Relaxed structures: Ge2InSbTe5

A uniaxial stress strained Ge2InSbTe5 along [11-20]. Positive strain is tensile. Indices refer to the conventional cell of the ordered crystal (P3m1). The atoms and the rest of the lattice relaxed, so that the only stress is the imposed one.

Ge2InSbTe5 (P3m1), -0.5% uniaxial strain along [11-20], relaxed in rev-vdW-DF2 (VASP):
{"group": "Cm", "cell": {"a": 7.36, "b": 4.221, "c": 17.261, "beta": 90.11}, "sites": [["Ge", "2a", 0, 0, 0.6639], ["Ge", "2a", 0, 0, 0.3384], ["In", "2a", 0.1664, 0.5, 0.8826], ["Sb", "2a", 0.3333, 0, 0.1124], ["Te", "2a", 0.0005, 0, 0.9958], ["Te", "2a", 0.1662, 0.5, 0.2155], ["Te", "2a", 0.1671, 0.5, 0.5807], ["Te", "2a", 0.333, 0, 0.4217], ["Te", "2a", 0.3334, 0, 0.789]]}

Ge2InSbTe5 (P3m1), +0.5% uniaxial strain along [11-20], relaxed in rev-vdW-DF2 (VASP):
{"group": "Cm", "cell": {"a": 7.336, "b": 4.264, "c": 17.192, "beta": 90.11}, "sites": [["Ge", "2a", 0, 0, 0.6638], ["Ge", "2a", 0.5, 0.5, 0.3386], ["In", "2a", 0.3332, 0, 0.8825], ["Sb", "2a", 0.1666, 0.5, 0.1124], ["Te", "2a", 0.0005, 0, 0.9958], ["Te", "2a", 0.1663, 0.5, 0.4219], ["Te", "2a", 0.1668, 0.5, 0.7889], ["Te", "2a", 0.3329, 0, 0.2155], ["Te", "2a", 0.3338, 0, 0.5806]]}

Ge2InSbTe5 (P3m1), +1% uniaxial strain along [11-20], relaxed in rev-vdW-DF2 (VASP):
{"group": "Cm", "cell": {"a": 7.325, "b": 4.285, "c": 17.155, "beta": 90.24}, "sites": [["Ge", "2a", 0.0002, 0, 0.6637], ["Ge", "2a", 0.4999, 0.5, 0.3387], ["In", "2a", 0.3331, 0, 0.8824], ["Sb", "2a", 0.1665, 0.5, 0.1125], ["Te", "2a", 0.0009, 0, 0.9958], ["Te", "2a", 0.166, 0.5, 0.422], ["Te", "2a", 0.1669, 0.5, 0.7888], ["Te", "2a", 0.3324, 0, 0.2155], ["Te", "2a", 0.3342, 0, 0.5806]]}

Ge2InSbTe5 (P3m1), +1% uniaxial strain along [11-20], other dimensions held, relaxed in rev-vdW-DF2 (VASP):
{"group": "Cm", "cell": {"a": 7.348, "b": 4.285, "c": 17.227, "beta": 90.0}, "sites": [["Ge", "2a", 0.4998, 0.5, 0.6615], ["Ge", "2a", 0.5, 0.5, 0.3361], ["In", "2a", 0.333, 0, 0.1174], ["Sb", "2a", 0.1663, 0.5, 0.8878], ["Te", "2a", 0.0016, 0, 0.0041], ["Te", "2a", 0.1655, 0.5, 0.5787], ["Te", "2a", 0.1672, 0.5, 0.2104], ["Te", "2a", 0.3321, 0, 0.7853], ["Te", "2a", 0.3344, 0, 0.4189]]}
